Crystal record: Ta3Cu4 (I4/mmm)

This crystal was built from Ti3Cu4 (I4/mmm) by replacing Ti by Ta.

Method
The geometry is from r2SCAN (VASP, 500 eV cutoff) under symmetry constraints. Values from PBEsol (Quantum ESPRESSO), the machine-learned potential MACE-MPA-0 and LDA (VASP) follow a separate relaxation.

Computing times, on virtual CPUs of a shared AMD EPYC server
Method | k-points | One run
r2SCAN (VASP) | 11×11×11 | not given
PBEsol (Quantum ESPRESSO) | 11×11×11 | 5.2 min on 8 CPUs
LDA (VASP) | 11×11×11 | not given
SCAN (VASP) | 11×11×11 | not given
MS-B86bl (VASP) | 11×11×11 | not given
MACE-MPA-0 | n/a | under 1 s on 1 CPU
One run is the wall time to compute the 7-atom cell from scratch, at fixed geometry with those k-points, plus any analysis of its bands, orbitals and charges, which differs between methods.

The cell's proportions changed by 47% as it relaxed. The density of states is a broadened average over interpolated bands, and can be 20% or more from the value at the Fermi level itself.

Properties
Method | Formation energy (eV/atom) | Volume per atom (Å³) | Bulk modulus (GPa) | Density of states at E_F (states/eV per atom)
r2SCAN | 0.083 | 14.40 | n/a | 0.69
PBEsol | 0.065 | 14.08 | n/a | 0.71
MACE-MPA-0 | 0.060 | 14.72 | 161 | n/a
LDA | 0.077 | 13.79 | n/a | 0.70

It has no band gap in r2SCAN, and the states at the Fermi level are mainly Ta d and Cu d. The force field EAM has no result, as it relaxes the crystal to another structure.

Stability
At 0 K, MACE-MPA-0 finds no imaginary vibration in a supercell of 28 atoms. In r2SCAN it is unstable against its elements.

Structure
The crystal is tetragonal (I4/mmm). Its primitive cell in extended XYZ format, in Å:
7
Lattice="0 -2.7892 0 -2.7892 0 0 1.3946 -1.3946 -12.9558" pbc="T T T"
Ta 0 -2.789 -7.623
Ta -1.395 -1.395 -5.333
Ta 0 0 0
Cu 0 -2.789 -11.062
Cu -1.395 -1.395 -1.893
Cu 0 -2.789 -3.406
Cu -1.395 -1.395 -9.55